Relaxed structures: Cd2Hg2Se3Te

In Cd2Hg2Se3Te, one Se atom in 12 (next to 1 Cd and 3 Hg) was replaced by P, As or Sb. All runs used one cell of 32 atoms, in which the atoms and the lattice relaxed.

Cd2Hg2Se3Te (P3m1), relaxed in vdW-DF3-opt1 (Quantum ESPRESSO):
{"group": "P3m1", "cell": {"a": 4.413, "c": 14.459}, "sites": [["Cd", "1b", "1/3", "2/3", 0.7361], ["Cd", "1c", "2/3", "1/3", 0.4973], ["Hg", "1b", "1/3", "2/3", 0.2551], ["Hg", "1c", "2/3", "1/3", 0.0097], ["Se", "1b", "1/3", "2/3", 0.0696], ["Se", "1b", "1/3", "2/3", 0.5535], ["Se", "1c", "2/3", "1/3", 0.3137], ["Te", "1c", "2/3", "1/3", 0.8132]]}

Cd2Hg2Se3Te (P3m1), relaxed in HSE06 (our DFT code):
{"group": "P3m1", "cell": {"a": 4.433, "c": 14.429}, "sites": [["Cd", "1a", 0, 0, 0.2611], ["Cd", "1c", "2/3", "1/3", 0.5021], ["Hg", "1a", 0, 0, 0.7462], ["Hg", "1c", "2/3", "1/3", 0.9917], ["Se", "1a", 0, 0, 0.4456], ["Se", "1a", 0, 0, 0.9313], ["Se", "1c", "2/3", "1/3", 0.6871], ["Te", "1c", "2/3", "1/3", 0.1866]]}

P substituting for Se (next to 1 Cd and 3 Hg) in Cd2Hg2Se3Te (P3m1), 1 in 12, relaxed in r2SCAN (our DFT code):
{"group": "P3m1", "cell": {"a": 8.792, "c": 14.52}, "sites": [["Cd", "1a", 0, 0, 0.5046], ["Cd", "1c", "2/3", "1/3", 0.2694], ["Cd", "3d", 0.0023, 0.5011, 0.5091], ["Cd", "3d", 0.1683, 0.3367, 0.265], ["Hg", "1a", 0, 0, 0.9914], ["Hg", "1c", "2/3", "1/3", 0.7319], ["Hg", "3d", 0.1495, 0.299, 0.7423], ["Hg", "3d", 0.5017, 0.0035, 0.9868], ["P", "1a", 0, 0, 0.679], ["Se", "1c", "2/3", "1/3", 0.4507], ["Se", "1c", "2/3", "1/3", 0.9247], ["Se", "3d", 0.0081, 0.5041, 0.692], ["Se", "3d", 0.1667, 0.3333, 0.9299], ["Se", "3d", 0.1676, 0.3353, 0.446], ["Te", "1a", 0, 0, 0.1878], ["Te", "3d", 0.5014, 0.0027, 0.1847]]}

P substituting for Se (next to 1 Cd and 3 Hg) in Cd2Hg2Se3Te (P3m1), 1 in 12, relaxed in PBEsol (our DFT code):
{"group": "P3m1", "cell": {"a": 8.716, "c": 14.384}, "sites": [["Cd", "1a", 0, 0, 0.5056], ["Cd", "1c", "2/3", "1/3", 0.269], ["Cd", "3d", 0.0022, 0.5011, 0.5086], ["Cd", "3d", 0.1682, 0.3363, 0.2649], ["Hg", "1a", 0, 0, 0.9912], ["Hg", "1c", "2/3", "1/3", 0.7345], ["Hg", "3d", 0.1511, 0.3021, 0.7415], ["Hg", "3d", 0.5011, 0.0023, 0.9873], ["P", "1a", 0, 0, 0.6801], ["Se", "1c", "2/3", "1/3", 0.4504], ["Se", "1c", "2/3", "1/3", 0.9254], ["Se", "3d", 0.0078, 0.5039, 0.6918], ["Se", "3d", 0.1666, 0.3332, 0.9295], ["Se", "3d", 0.1673, 0.3347, 0.4461], ["Te", "1a", 0, 0, 0.1875], ["Te", "3d", 0.5012, 0.0025, 0.1847]]}

P substituting for Se (next to 1 Cd and 3 Hg) in Cd2Hg2Se3Te (P3m1), 1 in 12, relaxed in HSE06 (our DFT code):
{"group": "P3m1", "cell": {"a": 8.794, "c": 14.52}, "sites": [["Cd", "1a", 0, 0, 0.5075], ["Cd", "1c", "2/3", "1/3", 0.268], ["Cd", "3d", 0.0022, 0.5011, 0.5082], ["Cd", "3d", 0.1679, 0.3359, 0.2648], ["Hg", "1a", 0, 0, 0.9908], ["Hg", "1c", "2/3", "1/3", 0.7349], ["Hg", "3d", 0.1514, 0.3027, 0.7422], ["Hg", "3d", 0.5012, 0.0024, 0.9872], ["P", "1a", 0, 0, 0.6818], ["Se", "1c", "2/3", "1/3", 0.4493], ["Se", "1c", "2/3", "1/3", 0.9263], ["Se", "3d", 0.0067, 0.5033, 0.6915], ["Se", "3d", 0.1667, 0.3334, 0.9302], ["Se", "3d", 0.1672, 0.3344, 0.4457], ["Te", "1a", 0, 0, 0.1864], ["Te", "3d", 0.501, 0.0021, 0.1842]]}

As substituting for Se (next to 1 Cd and 3 Hg) in Cd2Hg2Se3Te (P3m1), 1 in 12, relaxed in r2SCAN (our DFT code):
{"group": "P3m1", "cell": {"a": 8.814, "c": 14.559}, "sites": [["As", "1a", 0, 0, 0.6768], ["Cd", "1a", 0, 0, 0.4971], ["Cd", "1c", "2/3", "1/3", 0.27], ["Cd", "3d", 0.0023, 0.5012, 0.5085], ["Cd", "3d", 0.1685, 0.3371, 0.2636], ["Hg", "1a", 0, 0, 0.9915], ["Hg", "1c", "2/3", "1/3", 0.7314], ["Hg", "3d", 0.1535, 0.3069, 0.746], ["Hg", "3d", 0.5028, 0.0057, 0.9883], ["Se", "1c", "2/3", "1/3", 0.4509], ["Se", "1c", "2/3", "1/3", 0.9241], ["Se", "3d", 0.0071, 0.5035, 0.6911], ["Se", "3d", 0.1672, 0.3344, 0.9321], ["Se", "3d", 0.1686, 0.3372, 0.4445], ["Te", "1a", 0, 0, 0.1879], ["Te", "3d", 0.5019, 0.0037, 0.1852]]}

As substituting for Se (next to 1 Cd and 3 Hg) in Cd2Hg2Se3Te (P3m1), 1 in 12, relaxed in PBEsol (our DFT code):
{"group": "P3m1", "cell": {"a": 8.738, "c": 14.426}, "sites": [["As", "1a", 0, 0, 0.6781], ["Cd", "1a", 0, 0, 0.4984], ["Cd", "1c", "2/3", "1/3", 0.2697], ["Cd", "3d", 0.0023, 0.5011, 0.5077], ["Cd", "3d", 0.1684, 0.3369, 0.2635], ["Hg", "1a", 0, 0, 0.9915], ["Hg", "1c", "2/3", "1/3", 0.7344], ["Hg", "3d", 0.1554, 0.3108, 0.7453], ["Hg", "3d", 0.5021, 0.0042, 0.9887], ["Se", "1c", "2/3", "1/3", 0.4506], ["Se", "1c", "2/3", "1/3", 0.925], ["Se", "3d", 0.0065, 0.5033, 0.6907], ["Se", "3d", 0.1671, 0.3342, 0.9317], ["Se", "3d", 0.1683, 0.3366, 0.4445], ["Te", "1a", 0, 0, 0.1875], ["Te", "3d", 0.5018, 0.0037, 0.185]]}

As substituting for Se (next to 1 Cd and 3 Hg) in Cd2Hg2Se3Te (P3m1), 1 in 12, relaxed in HSE06 (our DFT code):
{"group": "P3m1", "cell": {"a": 8.818, "c": 14.549}, "sites": [["As", "1a", 0, 0, 0.6799], ["Cd", "1a", 0, 0, 0.5004], ["Cd", "1c", "2/3", "1/3", 0.2679], ["Cd", "3d", 0.0022, 0.5011, 0.5069], ["Cd", "3d", 0.168, 0.3361, 0.2629], ["Hg", "1a", 0, 0, 0.9912], ["Hg", "1c", "2/3", "1/3", 0.7356], ["Hg", "3d", 0.1557, 0.3114, 0.7464], ["Hg", "3d", 0.5022, 0.0044, 0.9893], ["Se", "1c", "2/3", "1/3", 0.4492], ["Se", "1c", "2/3", "1/3", 0.926], ["Se", "3d", 0.0054, 0.5027, 0.6904], ["Se", "3d", 0.1673, 0.3346, 0.9322], ["Se", "3d", 0.1681, 0.3362, 0.444], ["Te", "1a", 0, 0, 0.1864], ["Te", "3d", 0.5015, 0.003, 0.1847]]}

Sb substituting for Se (next to 1 Cd and 3 Hg) in Cd2Hg2Se3Te (P3m1), 1 in 12, relaxed in r2SCAN (our DFT code):
{"group": "P3m1", "cell": {"a": 8.85, "c": 14.628}, "sites": [["Cd", "1a", 0, 0, 0.4855], ["Cd", "1c", "2/3", "1/3", 0.2712], ["Cd", "3d", 0.0033, 0.5017, 0.5064], ["Cd", "3d", 0.1688, 0.3376, 0.2602], ["Hg", "1a", 0, 0, 0.9917], ["Hg", "1c", "2/3", "1/3", 0.7304], ["Hg", "3d", 0.1604, 0.3208, 0.7531], ["Hg", "3d", 0.5052, 0.0105, 0.9918], ["Sb", "1a", 0, 0, 0.6752], ["Se", "1c", "2/3", "1/3", 0.4517], ["Se", "1c", "2/3", "1/3", 0.9227], ["Se", "3d", 0.0063, 0.5032, 0.6892], ["Se", "3d", 0.1686, 0.3372, 0.936], ["Se", "3d", 0.1699, 0.3398, 0.441], ["Te", "1a", 0, 0, 0.1874], ["Te", "3d", 0.503, 0.006, 0.1861]]}

Sb substituting for Se (next to 1 Cd and 3 Hg) in Cd2Hg2Se3Te (P3m1), 1 in 12, relaxed in PBEsol (our DFT code):
{"group": "P3m1", "cell": {"a": 8.77, "c": 14.504}, "sites": [["Cd", "1a", 0, 0, 0.4871], ["Cd", "1c", "2/3", "1/3", 0.2716], ["Cd", "3d", 0.0035, 0.5017, 0.5058], ["Cd", "3d", 0.1688, 0.3377, 0.2604], ["Hg", "1a", 0, 0, 0.9916], ["Hg", "1c", "2/3", "1/3", 0.7338], ["Hg", "3d", 0.1625, 0.325, 0.7523], ["Hg", "3d", 0.5043, 0.0086, 0.9916], ["Sb", "1a", 0, 0, 0.6763], ["Se", "1c", "2/3", "1/3", 0.4518], ["Se", "1c", "2/3", "1/3", 0.9237], ["Se", "3d", 0.0057, 0.5029, 0.6889], ["Se", "3d", 0.1684, 0.3368, 0.9355], ["Se", "3d", 0.1697, 0.3394, 0.441], ["Te", "1a", 0, 0, 0.187], ["Te", "3d", 0.5031, 0.0062, 0.1858]]}

Sb substituting for Se (next to 1 Cd and 3 Hg) in Cd2Hg2Se3Te (P3m1), 1 in 12, relaxed in vdW-DF3-opt1 (Quantum ESPRESSO):
{"group": "P3m1", "cell": {"a": 8.81, "c": 14.613}, "sites": [["Cd", "1a", 0, 0, 0.4848], ["Cd", "1c", "2/3", "1/3", 0.274], ["Cd", "3d", 0.0044, 0.5022, 0.507], ["Cd", "3d", 0.1693, 0.3386, 0.2605], ["Hg", "1a", 0, 0, 0.9917], ["Hg", "1c", "2/3", "1/3", 0.7278], ["Hg", "3d", 0.1603, 0.3205, 0.754], ["Hg", "3d", 0.5061, 0.0122, 0.9911], ["Sb", "1a", 0, 0, 0.6738], ["Se", "1c", "2/3", "1/3", 0.4535], ["Se", "1c", "2/3", "1/3", 0.92], ["Se", "3d", 0.008, 0.504, 0.6892], ["Se", "3d", 0.1687, 0.3375, 0.9364], ["Se", "3d", 0.1701, 0.3401, 0.4407], ["Te", "1a", 0, 0, 0.1875], ["Te", "3d", 0.5038, 0.0077, 0.1857]]}

Sb substituting for Se (next to 1 Cd and 3 Hg) in Cd2Hg2Se3Te (P3m1), 1 in 12, relaxed in HSE06 (our DFT code):
{"group": "P3m1", "cell": {"a": 8.857, "c": 14.616}, "sites": [["Cd", "1a", 0, 0, 0.4887], ["Cd", "1c", "2/3", "1/3", 0.2685], ["Cd", "3d", 0.0029, 0.5015, 0.5046], ["Cd", "3d", 0.1683, 0.3367, 0.2596], ["Hg", "1a", 0, 0, 0.9919], ["Hg", "1c", "2/3", "1/3", 0.7375], ["Hg", "3d", 0.1632, 0.3265, 0.7528], ["Hg", "3d", 0.5037, 0.0074, 0.9926], ["Sb", "1a", 0, 0, 0.6781], ["Se", "1c", "2/3", "1/3", 0.4496], ["Se", "1c", "2/3", "1/3", 0.9259], ["Se", "3d", 0.0042, 0.5021, 0.6887], ["Se", "3d", 0.1684, 0.3368, 0.9355], ["Se", "3d", 0.1694, 0.3388, 0.4407], ["Te", "1a", 0, 0, 0.1863], ["Te", "3d", 0.5024, 0.0048, 0.1856]]}
